Orthorhombic PrCr2B2 from first principles

The starting structure is that of GdOs2B2 (Fddd), with Gd replaced by Pr, and Os replaced by Cr.

VASP relaxed the atoms and the lattice in PBE, with PBE PAW potentials (B, Cr_pv, Pr_3), a 520 eV cutoff, Gaussian smearing of 0.1 eV and 6×6×6 k-points along the computed cell's own vectors. The spins are collinear and spin–orbit coupling is left out, so no moment has an orbital part. An atom's moment is the part within a sphere round it, so the atoms' moments needn't add up to the cell's. In a test, such moments on V to Ni lay typically 0.2 to 0.4 μB from measured ordered moments. In a test, a search of spin orders like the one below ended with antiparallel spins for three in four known antiferromagnets, and with parallel ones for seven in eight ferromagnets.

Computing times, on virtual CPUs of a shared Intel Xeon server
Method | k-points | Work | Runs | Total CPU time
PBE (VASP) | 6×6×6 | 1 cell of 10 atoms, relaxed | 7 | 2.7 h
A total includes any relaxation, mostly from another method's geometry, and further runs for band edges, spin states, other properties or references, whose cells and meshes can differ.

The 4f electrons of Pr are frozen in the core, as in Pr³⁺, so no computed moment includes theirs. By Hund's rules the free ion has 3.2 μB, from spin and orbit together, and a crystal's field can lower that. The PBE formation energy is against the pure elements, each relaxed by the same method, and has no fitted corrections. In a test on known compounds, such values lay typically 0.05 eV per atom from measured enthalpies, and over 0.18 in one case of ten. It doesn't show whether the crystal is stable against other compounds.

The crystal is orthorhombic, Fddd (No. 70, origin choice 1), with a = 6.494 Å, b = 9.335 Å, c = 9.364 Å. These and the sites are of the conventional cell, and the computed one has 10 atoms.

Element | Site | Position | Spin moment in PBE, without the 4f electrons of Pr (μB)
B | 16f | 0, 0.3027, 0 | −0.03
Cr | 16g | 0, 0, 0.3811 | 0.52
Pr | 8a | 0, 0, 0 | 0.03

Property | Method and value
Net spin moment of the 10-atom cell, without the 4f electrons of Pr | PBE gives 2.16 μB
Formation energy | PBE gives −0.009 eV/atom
Volume | PBE gives 14.19 Å³ per atom

In PBE the state given has parallel spins, and no gap or one of under 0.1 eV. Its spins started with sizes of 3 μB on Cr. The crystal was first relaxed from a start with parallel spins, and two other patterns of signs were then tried at that geometry. The first state is the one given. The nearest other had antiparallel spins that cancel, and lay 3 meV per atom of Cr above it. So small a difference leaves the true order open. The relaxation kept the symmetry of the atoms and their starting spins. Any distortions of under 0.02 Å were then averaged out.